Relaxed structures: GaAl3N4

Biaxial strain was applied to GaAl3N4 in the (11-20) plane. Positive strain is tensile. Indices refer to the conventional cell of the ordered crystal (R-3m). On the cubic axes of the simpler crystal in which Al and Ga aren't told apart, (11-20) is of the type {110}. The atoms and the rest of the lattice relaxed, so that the only stress is the imposed one.

GaAl3N4 (R-3m), -1.5% biaxial strain in the (11-20) plane, relaxed in PBE (VASP):
{"group": "C2/m", "cell": {"a": 4.971, "b": 2.929, "c": 9.529, "beta": 100.01}, "sites": [["Al", "2a", 0, 0, 0], ["Al", "4i", 0.2477, 0.5, 0.2462], ["Ga", "2d", 0, 0.5, 0.5], ["N", "4i", 0.1215, 0, 0.3671], ["N", "4i", 0.126, 0.5, 0.877]]}

GaAl3N4 (R-3m), -0.75% biaxial strain in the (11-20) plane, relaxed in PBE (VASP):
{"group": "C2/m", "cell": {"a": 5.009, "b": 2.921, "c": 9.601, "beta": 100.01}, "sites": [["Al", "2a", 0, 0, 0], ["Al", "4i", 0.2482, 0.5, 0.2462], ["Ga", "2d", 0, 0.5, 0.5], ["N", "4i", 0.1219, 0, 0.367], ["N", "4i", 0.1259, 0.5, 0.877]]}

GaAl3N4 (R-3m), +0.75% biaxial strain in the (11-20) plane, relaxed in PBE (VASP):
{"group": "C2/m", "cell": {"a": 5.085, "b": 2.907, "c": 9.746, "beta": 100.01}, "sites": [["Al", "2a", 0, 0, 0], ["Al", "4i", 0.2493, 0.5, 0.2462], ["Ga", "2d", 0, 0.5, 0.5], ["N", "4i", 0.1229, 0, 0.367], ["N", "4i", 0.1254, 0.5, 0.877]]}

GaAl3N4 (R-3m), +1.5% biaxial strain in the (11-20) plane, relaxed in PBE (VASP):
{"group": "C2/m", "cell": {"a": 5.122, "b": 2.901, "c": 9.819, "beta": 100.01}, "sites": [["Al", "2a", 0, 0, 0], ["Al", "4i", 0.25, 0, 0.7538], ["Ga", "2d", 0, 0.5, 0.5], ["N", "4i", 0.1235, 0, 0.3669], ["N", "4i", 0.1252, 0.5, 0.877]]}

GaAl3N4 (R-3m), +1.5% biaxial strain in the (11-20) plane, other dimensions held, relaxed in PBE (VASP):
{"group": "C2/m", "cell": {"a": 5.122, "b": 2.914, "c": 9.819, "beta": 100.01}, "sites": [["Al", "2a", 0, 0, 0], ["Al", "4i", 0.2498, 0.5, 0.2462], ["Ga", "2d", 0, 0.5, 0.5], ["N", "4i", 0.1232, 0, 0.367], ["N", "4i", 0.1253, 0.5, 0.877]]}
